Magnetic moments of AgFe2F7 (C2/c)

The starting structure is that of LiMn2F7 (C2/c), with Mn replaced by Fe, and Li replaced by Ag.

Method
VASP relaxed the atoms and the lattice in PBE+U, with PBE PAW potentials (F, Fe_pv, Ag), a 520 eV cutoff, Gaussian smearing of 0.05 eV, U = 5.3 eV on Fe d and 5×5×4 k-points along the computed cell's own vectors. r2SCAN was run once at that geometry, with no U, from the same starting spins. The spins are collinear and spin–orbit coupling is left out, so no moment has an orbital part. An atom's moment is the part within a sphere round it, so the atoms' moments needn't add up to the cell's. In a test, such moments on V to Ni lay typically 0.2 to 0.4 μB from measured ordered moments. In a test, a search of spin orders like the one below ended with antiparallel spins for three in four known antiferromagnets, and with parallel ones for seven in eight ferromagnets.

Computing times, on virtual CPUs of a shared Intel Xeon server
Method | k-points | Work | Runs | Total CPU time
PBE+U (VASP) | 5×5×4 | 1 cell of 20 atoms, relaxed | 7 | 9.1 h
r2SCAN (VASP) | 5×5×4 | 1 cell of 20 atoms, fixed geometry | 1 | 6.4 h
A total includes any relaxation, mostly from another method's geometry, and further runs for band edges, spin states, other properties or references, whose cells and meshes can differ.

The PBE+U formation energy is against the pure elements, each relaxed by the same method but with no U on Fe. It includes the fitted corrections of Wang et al. (2021) that the Materials Project uses: −0.462 eV for each F and −2.256 eV for each Fe. In a test on known compounds, such values lay typically 0.05 eV per atom from measured enthalpies, and over 0.18 in one case of ten. It doesn't show whether the crystal is stable against other compounds.

Structure
The crystal is monoclinic (C2/c). Its 20-atom cell in POSCAR format:
AgFe2F7
1.0
9.842 -2.6025 0.4084
9.842 2.6025 0.4084
0.2381 0 5.5317
F Fe Ag
14 4 2
Direct
0.3836 0.4672 0.078
0.4672 0.3836 0.578
0.8426 0.9236 0.0176
0.9236 0.8426 0.5176
0.4571 0.1642 0.3311
0.1642 0.4571 0.8311
0.8358 0.5429 0.1689
0.5429 0.8358 0.6689
0.0764 0.1574 0.4824
0.1574 0.0764 0.9824
0.5328 0.6164 0.422
0.6164 0.5328 0.922
0.1438 0.8562 0.75
0.8562 0.1438 0.25
0.158 0.6515 0.7989
0.6515 0.158 0.2989
0.3485 0.842 0.7011
0.842 0.3485 0.2011
0.5 0 0
0 0.5 0.5

Spin moments in μB, in the same order of atoms:
PBE+U: 0.00 0.00 0.00 0.00 −0.10 0.10 0.10 −0.10 0.00 0.00 0.00 0.00 0.00 0.00 4.40 −4.40 −4.40 4.40 0.00 0.00
r2SCAN: 0.00 0.00 0.00 0.00 −0.12 0.12 0.12 −0.12 0.00 0.00 0.00 0.00 0.00 0.00 4.24 −4.24 −4.24 4.24 0.00 0.00

Results
Property | Method and value
Net spin moment of the 20-atom cell | PBE+U gives 0.00 μB, r2SCAN gives 0.00 μB
Formation energy | PBE+U gives −2.386 eV/atom
Volume | PBE+U gives 14.14 Å³ per atom

In PBE+U the state given has antiparallel spins that cancel, and a gap at the computed k-points. Its spins started with sizes of 5 μB on Fe. The crystal was first relaxed from a start with parallel spins, and two other patterns of signs were then tried at that geometry. The lower lay 84 meV per atom of Fe below the first state, so it was relaxed in its turn and is the one given. The first had parallel spins, with a net moment of 20.00 μB for this cell. An order that wasn't tried may lie lower. The relaxation kept the symmetry of the atoms and their starting spins. Any distortions of under 0.02 Å were then averaged out.